Orthorhombic Pb8SSe6Te from first principles

The starting structure is that of Pb4SSe3 (P4/mmm), with 1/2 of the S replaced by Te in one ordered arrangement.

Structure relaxed by r2SCAN in our DFT code. Also run on that structure: the hybrid HSE06 (our DFT code).

Computing times, on virtual CPUs of a shared Intel Xeon server
Method | k-points | One run
r2SCAN (our DFT code) | 4×4×6 | 2.1 min on 2 CPUs
r2SCAN (VASP) | 4×4×6 | not given
r2SCAN+rVV10 (our DFT code) | 4×4×6 | 1.9 min on 2 CPUs
HSE06 (our DFT code) | 2×2×4 | 2.8 min on 2 CPUs
HISS+SOC (our DFT code) | 2×2×4 | 6.4 min on 12 CPUs
One run is the wall time to compute the 16-atom cell from scratch, at fixed geometry with those k-points, plus any analysis of its bands, orbitals and charges, which differs between methods.

Spin-orbit coupling is left out of the properties listed below, though the crystal holds Pb and Te. The formation energy's elemental references include the S8 molecule.

data_Pb8SSe6Te
_symmetry_space_group_name_H-M 'Cmmm'
_symmetry_Int_Tables_number 65
_cell_length_a 8.762
_cell_length_b 24.798
_cell_length_c 4.38
_cell_angle_alpha 90
_cell_angle_beta 90
_cell_angle_gamma 90
loop_
_atom_site_label
_atom_site_fract_x
_atom_site_fract_y
_atom_site_fract_z
S1 0 0.5 0
Se1 0.2502 0.1252 0.5
Se2 0 0.253 0
Te1 0 0 0
Pb1 0 0.1283 0
Pb2 0.25 0.25 0.5
Pb3 0.2691 0 0.5
Pb4 0 0.3765 0

The polar vibrations of monochalcogenides of Ge, Sn or Pb are sensitive to the pseudopotential, the basis and, with a narrow gap or none, the k-mesh. Under one functional, two programs can differ on them by tens of cm⁻¹, and even on whether the cell is stable, so a difference between methods needn't come from the functional. At 0 K, r2SCAN finds no imaginary vibration at the zone centre.

Method | Band gap (eV) | Formation energy (eV/atom) | Volume per atom (Å³)
r2SCAN | 0.62 | −0.655 | 29.74
HSE06 | 0.76 | n/a | n/a

In r2SCAN the gap is nearly direct; the valence edge is mainly Se p and Pb s; the conduction edge is mainly Pb p and Se s. PBEsol in our DFT code disagrees on the band gap, giving 0.13 eV. The hybrid HISS+SOC in our DFT code disagrees on the band gap, giving 0.25 eV.